Relaxed structures: ScAl2N3

Hydrostatic pressure was applied to ScAl2N3. The atoms and the lattice relaxed at each pressure.

ScAl2N3 (I-4m2), relaxed in r2SCAN (VASP):
{"group": "I-4m2", "cell": {"a": 3.202, "c": 13.697}, "sites": [["Al", "4e", 0, 0, 0.1734], ["N", "2c", 0, 0.5, 0.25], ["N", "4f", 0, 0.5, 0.5964], ["Sc", "2b", 0, 0, 0.5]]}

ScAl2N3 (I-4m2), relaxed in WC (SIESTA):
{"group": "I-4m2", "cell": {"a": 3.208, "c": 13.686}, "sites": [["Al", "4e", 0, 0, 0.1727], ["N", "2c", 0, 0.5, 0.25], ["N", "4f", 0, 0.5, 0.5947], ["Sc", "2b", 0, 0, 0.5]]}

ScAl2N3 (I-4m2), at 2.5 GPa, relaxed in r2SCAN (VASP):
{"group": "I-4m2", "cell": {"a": 3.187, "c": 13.64}, "sites": [["Al", "4e", 0, 0, 0.1734], ["N", "2c", 0, 0.5, 0.25], ["N", "4f", 0, 0.5, 0.5965], ["Sc", "2b", 0, 0, 0.5]]}

ScAl2N3 (I-4m2), at 2.5 GPa, relaxed in PBEsol (Quantum ESPRESSO):
{"group": "I-4m2", "cell": {"a": 3.185, "c": 13.612}, "sites": [["Al", "4e", 0, 0, 0.1727], ["N", "2c", 0, 0.5, 0.25], ["N", "4f", 0, 0.5, 0.5952], ["Sc", "2b", 0, 0, 0.5]]}

ScAl2N3 (I-4m2), at 2.5 GPa, relaxed in WC (SIESTA):
{"group": "I-4m2", "cell": {"a": 3.193, "c": 13.63}, "sites": [["Al", "4e", 0, 0, 0.1727], ["N", "2c", 0, 0.5, 0.25], ["N", "4f", 0, 0.5, 0.5949], ["Sc", "2b", 0, 0, 0.5]]}

ScAl2N3 (I-4m2), at 5 GPa, relaxed in r2SCAN (VASP):
{"group": "I-4m2", "cell": {"a": 3.174, "c": 13.587}, "sites": [["Al", "4e", 0, 0, 0.1734], ["N", "2c", 0, 0.5, 0.25], ["N", "4f", 0, 0.5, 0.5966], ["Sc", "2b", 0, 0, 0.5]]}

ScAl2N3 (I-4m2), at 5 GPa, relaxed in PBEsol (Quantum ESPRESSO):
{"group": "I-4m2", "cell": {"a": 3.171, "c": 13.556}, "sites": [["Al", "4e", 0, 0, 0.1728], ["N", "2c", 0, 0.5, 0.25], ["N", "4f", 0, 0.5, 0.5953], ["Sc", "2b", 0, 0, 0.5]]}

ScAl2N3 (I-4m2), at 5 GPa, relaxed in WC (SIESTA):
{"group": "I-4m2", "cell": {"a": 3.179, "c": 13.573}, "sites": [["Al", "4e", 0, 0, 0.1728], ["N", "2c", 0, 0.5, 0.25], ["N", "4f", 0, 0.5, 0.595], ["Sc", "2b", 0, 0, 0.5]]}

ScAl2N3 (I-4m2), at 10 GPa, relaxed in r2SCAN (VASP):
{"group": "I-4m2", "cell": {"a": 3.148, "c": 13.489}, "sites": [["Al", "4e", 0, 0, 0.1735], ["N", "2c", 0, 0.5, 0.25], ["N", "4f", 0, 0.5, 0.5967], ["Sc", "2b", 0, 0, 0.5]]}

ScAl2N3 (I-4m2), at 10 GPa, relaxed in PBEsol (Quantum ESPRESSO):
{"group": "I-4m2", "cell": {"a": 3.145, "c": 13.455}, "sites": [["Al", "4e", 0, 0, 0.1728], ["N", "2c", 0, 0.5, 0.25], ["N", "4f", 0, 0.5, 0.5954], ["Sc", "2b", 0, 0, 0.5]]}

ScAl2N3 (I-4m2), at 10 GPa, relaxed in WC (SIESTA):
{"group": "I-4m2", "cell": {"a": 3.152, "c": 13.472}, "sites": [["Al", "4e", 0, 0, 0.1728], ["N", "2c", 0, 0.5, 0.25], ["N", "4f", 0, 0.5, 0.5951], ["Sc", "2b", 0, 0, 0.5]]}
